Relaxed structures: Ge4Si7C

One point defect at a time was put into Ge4Si7C: Si vacancy (site 2 of 5); Si vacancy (site 3 of 5); Si vacancy (site 5 of 5). The perfect cell has 24 atoms. Its lattice was held, and the atoms relaxed.

Ge4Si7C (R3), relaxed in r2SCAN:
{"group": "R3", "cell": {"a": 6.491, "c": 18.678}, "sites": [["C", "3a", 0, 0, 0.6491], ["Ge", "3a", 0, 0, 0.535], ["Ge", "9b", 0.0102, 0.6712, 0.4776], ["Si", "3a", 0, 0, 0.1829], ["Si", "3a", 0, 0, 0.3082], ["Si", "3a", 0, 0, 0.861], ["Si", "3a", 0, 0, 0.9844], ["Si", "9b", 0.0487, 0.6739, 0.3489]]}

Ge4Si7C (R3), relaxed in PBEsol:
{"group": "R3", "cell": {"a": 6.475, "c": 18.617}, "sites": [["C", "3a", 0, 0, 0.6489], ["Ge", "3a", 0, 0, 0.5358], ["Ge", "9b", 0.0115, 0.6728, 0.4774], ["Si", "3a", 0, 0, 0.1818], ["Si", "3a", 0, 0, 0.3074], ["Si", "3a", 0, 0, 0.8621], ["Si", "3a", 0, 0, 0.9859], ["Si", "9b", 0.0506, 0.6752, 0.3486]]}

Ge4Si7C (R3), relaxed in r2SCAN+rVV10:
{"group": "R3", "cell": {"a": 6.477, "c": 18.64}, "sites": [["C", "3a", 0, 0, 0.649], ["Ge", "3a", 0, 0, 0.5352], ["Ge", "9b", 0.0104, 0.6718, 0.4775], ["Si", "3a", 0, 0, 0.1827], ["Si", "3a", 0, 0, 0.308], ["Si", "3a", 0, 0, 0.8611], ["Si", "3a", 0, 0, 0.9846], ["Si", "9b", 0.049, 0.6742, 0.3489]]}

A neutral Si vacancy (site 2 of 5) in Ge4Si7C (R3), 24-atom cell, spin-polarized, relaxed in r2SCAN:
23
Lattice="6.4907 0 0 3.2453 5.6211 0 3.2453 -1.8737 12.4519" pbc="T T T"
Si 4.155 0.224 0.123
Si 1.362 1.911 0.123
Si 4.219 3.487 0.123
Ge 4.294 0.004 2.559
Ge 7.593 1.9 2.559
Ge 4.34 3.717 2.559
Si 6.491 0 3.391
Si 3.245 1.874 3.458
Ge 6.491 3.747 3.715
Si 6.491 0 5.772
Si 3.245 1.874 5.761
C 6.491 3.747 5.863
Si 4.175 -0.234 6.482
Si 7.446 2.123 6.482
Si 4.606 3.732 6.482
Ge 4.086 0.302 8.916
Ge 7.954 1.932 8.916
Ge 10.677 3.388 8.916
Si 6.491 3.747 9.637
Ge 6.491 0 9.865
Si 9.736 1.874 11.79
C 6.491 0 12.002
Si 6.491 3.747 11.959

A neutral Si vacancy (site 2 of 5) in Ge4Si7C (R3), 24-atom cell, spin-polarized, relaxed in PBEsol:
23
Lattice="6.4751 0 0 3.2376 5.6076 0 3.2376 -1.8692 12.4112" pbc="T T T"
Si 4.131 0.214 0.088
Si 1.358 1.923 0.088
Si 4.224 3.47 0.088
Ge 4.277 -0.013 2.536
Ge 7.563 1.911 2.536
Ge 4.348 3.71 2.536
Si 6.475 0 3.377
Si 3.238 1.869 3.441
Ge 6.475 3.738 3.739
Si 6.475 0 5.774
Si 3.238 1.869 5.757
C 6.475 3.738 5.879
Si 4.158 -0.235 6.485
Si 7.43 2.124 6.485
Si 4.599 3.719 6.485
Ge 4.058 0.35 8.94
Ge 7.987 1.918 8.94
Ge 10.618 3.339 8.94
Si 6.475 3.738 9.581
Ge 6.475 0 9.833
Si 9.713 1.869 11.608
Si 6.475 3.738 11.915
C 6.475 0 11.954

A neutral Si vacancy (site 3 of 5) in Ge4Si7C (R3), 24-atom cell, spin-polarized, relaxed in r2SCAN:
23
Lattice="6.4907 0 0 3.2453 5.6211 0 3.2453 -1.8737 12.4519" pbc="T T T"
Si 4.155 0.224 0.225
Si 1.361 1.911 0.225
Si 4.219 3.487 0.225
Ge 4.294 0.004 2.661
Ge 7.593 1.9 2.661
Ge 4.34 3.717 2.661
Si 6.491 0 3.493
Si 3.245 1.874 3.56
Ge 6.491 3.747 3.817
Si 6.491 0 5.874
Si 3.245 1.874 5.863
C 6.491 3.747 5.965
Si 4.175 -0.234 6.584
Si 7.446 2.123 6.584
Si 4.606 3.732 6.584
Ge 4.086 0.302 9.018
Ge 7.954 1.932 9.018
Ge 10.677 3.388 9.018
Si 6.491 3.747 9.739
Ge 6.491 0 9.967
Si 9.736 1.874 11.892
C 6.491 0 12.104
Si 6.491 3.747 12.061

A neutral Si vacancy (site 3 of 5) in Ge4Si7C (R3), 24-atom cell, spin-polarized, relaxed in PBEsol:
23
Lattice="6.4751 0 0 3.2376 5.6076 0 3.2376 -1.8692 12.4112" pbc="T T T"
Si 4.131 0.214 0.191
Si 1.358 1.923 0.191
Si 4.224 3.47 0.191
Ge 4.277 -0.013 2.638
Ge 7.563 1.91 2.638
Ge 4.348 3.71 2.638
Si 6.475 0 3.479
Si 3.238 1.869 3.544
Ge 6.475 3.738 3.841
Si 6.475 0 5.874
Si 3.238 1.869 5.859
C 6.475 3.738 5.979
Si 4.159 -0.235 6.586
Si 7.429 2.124 6.586
Si 4.6 3.72 6.586
Ge 4.058 0.349 9.038
Ge 7.986 1.919 9.038
Ge 10.619 3.339 9.038
Si 6.475 3.738 9.685
Ge 6.475 0 9.936
Si 9.713 1.869 11.709
Si 6.475 3.738 12.018
C 6.475 0 12.057

A neutral Si vacancy (site 5 of 5) in Ge4Si7C (R3), 24-atom cell, relaxed in r2SCAN:
23
Lattice="6.4907 0 0 3.2453 5.6211 0 3.2453 -1.8737 12.4519" pbc="T T T"
Si 4.181 0.245 0.19
Si 1.367 1.878 0.19
Si 4.188 3.498 0.19
Ge 4.312 0.045 2.647
Ge 7.619 1.865 2.647
Ge 4.296 3.712 2.647
Si 6.491 0 3.508
Si 3.245 1.874 3.641
Ge 6.491 3.747 3.727
Si 6.491 0 5.881
C 6.491 3.747 5.863
Si 3.245 1.874 6.001
Si 4.18 -0.304 6.584
Si 7.383 2.153 6.584
Si 4.664 3.772 6.584
Ge 4.096 -0.391 9.084
Ge 7.35 2.27 9.084
Ge 11.272 3.742 9.084
Si 9.736 1.874 9.594
Ge 6.491 0 9.941
Si 9.736 1.874 11.938
Si 6.491 3.747 11.867
C 6.491 0 12.069

A neutral Si vacancy (site 5 of 5) in Ge4Si7C (R3), 24-atom cell, relaxed in PBEsol:
23
Lattice="6.4751 0 0 3.2376 5.6076 0 3.2376 -1.8692 12.4112" pbc="T T T"
Si 4.174 0.249 0.17
Si 1.366 1.868 0.17
Si 4.172 3.49 0.17
Ge 4.302 0.047 2.628
Ge 7.602 1.858 2.628
Ge 4.283 3.702 2.628
Si 6.475 0 3.504
Si 3.238 1.869 3.648
Ge 6.475 3.738 3.72
C 6.475 3.738 5.846
Si 6.475 0 5.877
Si 3.238 1.869 6.017
Si 4.168 -0.313 6.576
Si 7.357 2.154 6.576
Si 4.662 3.766 6.576
Ge 4.076 -0.413 9.085
Ge 7.317 2.284 9.085
Ge 11.27 3.736 9.085
Si 9.713 1.869 9.537
Ge 6.475 0 9.912
Si 6.475 3.738 11.749
Si 9.713 1.869 11.885
C 6.475 0 12.022

A neutral Si vacancy (site 5 of 5) in Ge4Si7C (R3), 24-atom cell, relaxed in r2SCAN+rVV10:
23
Lattice="6.4767 0 0 3.2383 5.609 0 3.2383 -1.8697 12.4269" pbc="T T T"
Si 4.173 0.245 0.187
Si 1.364 1.873 0.187
Si 4.178 3.491 0.187
Ge 4.303 0.044 2.639
Ge 7.602 1.861 2.639
Ge 4.288 3.704 2.639
Si 6.477 0 3.503
Si 3.238 1.87 3.637
Ge 6.477 3.739 3.72
Si 6.477 0 5.874
C 6.477 3.739 5.851
Si 3.238 1.87 5.996
Si 4.172 -0.304 6.575
Si 7.366 2.148 6.575
Si 4.654 3.765 6.575
Ge 4.087 -0.395 9.071
Ge 7.33 2.267 9.071
Ge 11.252 3.736 9.071
Si 9.715 1.87 9.571
Ge 6.477 0 9.919
Si 6.477 3.739 11.825
Si 9.715 1.87 11.914
C 6.477 0 12.042
